Relaxed structures: Al2CO

In Al2CO, every Al atom was replaced by Sc, Ga or In. Each began in the structure of Al2CO, and the atoms and the lattice relaxed within its symmetry.

Al2CO (R-3m), relaxed in BEEF-vdW (VASP):
{"group": "R-3m", "cell": {"a": 3.082, "c": 29.509}, "sites": [["Al", "3a", 0, 0, 0], ["Al", "3b", 0, 0, 0.5], ["Al", "6c", 0, 0, 0.237], ["C", "6c", 0, 0, 0.1228], ["O", "6c", 0, 0, 0.3017]]}

Al2CO (R-3m), relaxed in r2SCAN+rVV10 (our DFT code):
{"group": "R-3m", "cell": {"a": 3.059, "c": 29.214}, "sites": [["Al", "3a", 0, 0, 0], ["Al", "3b", 0, 0, 0.5], ["Al", "6c", 0, 0, 0.2374], ["C", "6c", 0, 0, 0.1225], ["O", "6c", 0, 0, 0.3019]]}

Al2CO (R-3m), relaxed in r2SCAN50 (our DFT code):
{"group": "R-3m", "cell": {"a": 3.031, "c": 28.921}, "sites": [["Al", "3a", 0, 0, 0], ["Al", "3b", 0, 0, 0.5], ["Al", "6c", 0, 0, 0.2376], ["C", "6c", 0, 0, 0.1223], ["O", "6c", 0, 0, 0.3021]]}

Al2CO (R-3m), relaxed in LDA (CP2K):
{"group": "R-3m", "cell": {"a": 3.029, "c": 29.004}, "sites": [["Al", "3a", 0, 0, 0], ["Al", "3b", 0, 0, 0.5], ["Al", "6c", 0, 0, 0.2371], ["C", "6c", 0, 0, 0.1228], ["O", "6c", 0, 0, 0.3018]]}

Sc2CO (R-3m), relaxed in r2SCAN (our DFT code):
{"group": "R-3m", "cell": {"a": 3.356, "c": 33.305}, "sites": [["C", "6c", 0, 0, 0.1231], ["O", "6c", 0, 0, 0.3036], ["Sc", "3a", 0, 0, 0], ["Sc", "3b", 0, 0, 0.5], ["Sc", "6c", 0, 0, 0.2406]]}

Sc2CO (R-3m), relaxed in BEEF-vdW (VASP):
{"group": "R-3m", "cell": {"a": 3.367, "c": 33.643}, "sites": [["C", "6c", 0, 0, 0.1235], ["O", "6c", 0, 0, 0.3032], ["Sc", "3a", 0, 0, 0], ["Sc", "3b", 0, 0, 0.5], ["Sc", "6c", 0, 0, 0.2401]]}

Sc2CO (R-3m), relaxed in r2SCAN+rVV10 (our DFT code):
{"group": "R-3m", "cell": {"a": 3.349, "c": 33.227}, "sites": [["C", "6c", 0, 0, 0.1231], ["O", "6c", 0, 0, 0.3036], ["Sc", "3a", 0, 0, 0], ["Sc", "3b", 0, 0, 0.5], ["Sc", "6c", 0, 0, 0.2407]]}

Sc2CO (R-3m), relaxed in HSE06 (our DFT code):
{"group": "R-3m", "cell": {"a": 3.354, "c": 33.197}, "sites": [["C", "6c", 0, 0, 0.123], ["O", "6c", 0, 0, 0.3036], ["Sc", "3a", 0, 0, 0], ["Sc", "3b", 0, 0, 0.5], ["Sc", "6c", 0, 0, 0.2405]]}

Ga2CO (R-3m), unstable to distortion according to a learned potential, relaxed in BEEF-vdW (VASP):
{"group": "R-3m", "cell": {"a": 3.2, "c": 31.137}, "sites": [["C", "6c", 0, 0, 0.122], ["Ga", "3a", 0, 0, 0], ["Ga", "3b", 0, 0, 0.5], ["Ga", "6c", 0, 0, 0.237], ["O", "6c", 0, 0, 0.3018]]}

Ga2CO (R-3m), unstable to distortion according to a learned potential, relaxed in r2SCAN+rVV10 (our DFT code):
{"group": "R-3m", "cell": {"a": 3.148, "c": 30.503}, "sites": [["C", "6c", 0, 0, 0.122], ["Ga", "3a", 0, 0, 0], ["Ga", "3b", 0, 0, 0.5], ["Ga", "6c", 0, 0, 0.2374], ["O", "6c", 0, 0, 0.3021]]}

Ga2CO (R-3m), unstable to distortion according to a learned potential, relaxed in HSE06 (our DFT code):
{"group": "R-3m", "cell": {"a": 3.153, "c": 30.546}, "sites": [["C", "6c", 0, 0, 0.122], ["Ga", "3a", 0, 0, 0], ["Ga", "3b", 0, 0, 0.5], ["Ga", "6c", 0, 0, 0.2372], ["O", "6c", 0, 0, 0.3022]]}

Ga2CO (R-3m), unstable to distortion according to a learned potential, relaxed in r2SCAN50 (our DFT code):
{"group": "R-3m", "cell": {"a": 3.116, "c": 30.117}, "sites": [["C", "6c", 0, 0, 0.122], ["Ga", "3a", 0, 0, 0], ["Ga", "3b", 0, 0, 0.5], ["Ga", "6c", 0, 0, 0.2374], ["O", "6c", 0, 0, 0.3023]]}

In2CO (R-3m), relaxed in BEEF-vdW (VASP):
{"group": "R-3m", "cell": {"a": 3.52, "c": 34.631}, "sites": [["C", "6c", 0, 0, 0.1232], ["In", "3a", 0, 0, 0], ["In", "3b", 0, 0, 0.5], ["In", "6c", 0, 0, 0.2393], ["O", "6c", 0, 0, 0.3031]]}

In2CO (R-3m), relaxed in r2SCAN+rVV10 (our DFT code):
{"group": "R-3m", "cell": {"a": 3.461, "c": 33.864}, "sites": [["C", "6c", 0, 0, 0.1233], ["In", "3a", 0, 0, 0], ["In", "3b", 0, 0, 0.5], ["In", "6c", 0, 0, 0.2396], ["O", "6c", 0, 0, 0.3034]]}

In2CO (R-3m), relaxed in HSE06 (our DFT code):
{"group": "R-3m", "cell": {"a": 3.465, "c": 33.806}, "sites": [["C", "6c", 0, 0, 0.1231], ["In", "3a", 0, 0, 0], ["In", "3b", 0, 0, 0.5], ["In", "6c", 0, 0, 0.2392], ["O", "6c", 0, 0, 0.3035]]}

In2CO (R-3m), relaxed in LDA (CP2K):
{"group": "R-3m", "cell": {"a": 3.441, "c": 33.749}, "sites": [["C", "6c", 0, 0, 0.1234], ["In", "3a", 0, 0, 0], ["In", "3b", 0, 0, 0.5], ["In", "6c", 0, 0, 0.2394], ["O", "6c", 0, 0, 0.3033]]}

Ga2CO (R-3m), held on the lattice of Al2CO, relaxed in BEEF-vdW (VASP):
{"group": "R-3m", "cell": {"a": 3.082, "c": 29.509}, "sites": [["C", "6c", 0, 0, 0.1227], ["Ga", "3a", 0, 0, 0], ["Ga", "3b", 0, 0, 0.5], ["Ga", "6c", 0, 0, 0.2371], ["O", "6c", 0, 0, 0.3019]]}

Ga2CO (R-3m), held on the lattice of Al2CO, relaxed in r2SCAN+rVV10 (our DFT code):
{"group": "R-3m", "cell": {"a": 3.059, "c": 29.213}, "sites": [["C", "6c", 0, 0, 0.1224], ["Ga", "3a", 0, 0, 0], ["Ga", "3b", 0, 0, 0.5], ["Ga", "6c", 0, 0, 0.2375], ["O", "6c", 0, 0, 0.3022]]}

Ga2CO (R-3m), held on the lattice of Al2CO, relaxed in HSE06 (our DFT code):
{"group": "R-3m", "cell": {"a": 3.058, "c": 29.215}, "sites": [["C", "6c", 0, 0, 0.1225], ["Ga", "3a", 0, 0, 0], ["Ga", "3b", 0, 0, 0.5], ["Ga", "6c", 0, 0, 0.2375], ["O", "6c", 0, 0, 0.3022]]}
